Relaxed structures: K2MgCl4

In K2MgCl4, every Cl atom was replaced by F or I. Each began in the structure of K2MgCl4, and the atoms and the lattice relaxed within its symmetry.

K2MgCl4 (I4/mmm), relaxed in r2SCAN (VASP):
{"group": "I4/mmm", "cell": {"a": 4.924, "c": 15.599}, "sites": [["Cl", "4c", 0, 0.5, 0], ["Cl", "4e", 0, 0, 0.1601], ["K", "4e", 0, 0, 0.3581], ["Mg", "2a", 0, 0, 0]]}

K2MgCl4 (I4/mmm), relaxed in PBE (GPAW):
{"group": "I4/mmm", "cell": {"a": 5.004, "c": 15.728}, "sites": [["Cl", "4c", 0, 0.5, 0], ["Cl", "4e", 0, 0, 0.1596], ["K", "4e", 0, 0, 0.3578], ["Mg", "2a", 0, 0, 0]]}

K2MgCl4 (I4/mmm), relaxed in optB88-vdW (SIESTA):
{"group": "I4/mmm", "cell": {"a": 4.913, "c": 15.545}, "sites": [["Cl", "4c", 0, 0.5, 0], ["Cl", "4e", 0, 0, 0.1621], ["K", "4e", 0, 0, 0.3583], ["Mg", "2a", 0, 0, 0]]}

K2MgF4 (I4/mmm), relaxed in r2SCAN (VASP):
{"group": "I4/mmm", "cell": {"a": 3.949, "c": 13.118}, "sites": [["F", "4c", 0, 0.5, 0], ["F", "4e", 0, 0, 0.152], ["K", "4e", 0, 0, 0.3522], ["Mg", "2a", 0, 0, 0]]}

K2MgF4 (I4/mmm), relaxed in optB88-vdW (SIESTA):
{"group": "I4/mmm", "cell": {"a": 3.984, "c": 13.151}, "sites": [["F", "4c", 0, 0.5, 0], ["F", "4e", 0, 0, 0.1543], ["K", "4e", 0, 0, 0.3522], ["Mg", "2a", 0, 0, 0]]}

K2MgI4 (I4/mmm), unstable to distortion according to a learned potential, relaxed in PBEsol (Quantum ESPRESSO):
{"group": "I4/mmm", "cell": {"a": 5.732, "c": 17.313}, "sites": [["I", "4c", 0, 0.5, 0], ["I", "4e", 0, 0, 0.1656], ["K", "4e", 0, 0, 0.3635], ["Mg", "2a", 0, 0, 0]]}

K2MgI4 (I4/mmm), unstable to distortion according to a learned potential, relaxed in PBE (GPAW):
{"group": "I4/mmm", "cell": {"a": 5.869, "c": 17.673}, "sites": [["I", "4c", 0, 0.5, 0], ["I", "4e", 0, 0, 0.1643], ["K", "4e", 0, 0, 0.363], ["Mg", "2a", 0, 0, 0]]}

K2MgI4 (I4/mmm), unstable to distortion according to a learned potential, relaxed in optB88-vdW (SIESTA):
{"group": "I4/mmm", "cell": {"a": 5.703, "c": 17.422}, "sites": [["I", "4c", 0, 0.5, 0], ["I", "4e", 0, 0, 0.1681], ["K", "4e", 0, 0, 0.3623], ["Mg", "2a", 0, 0, 0]]}
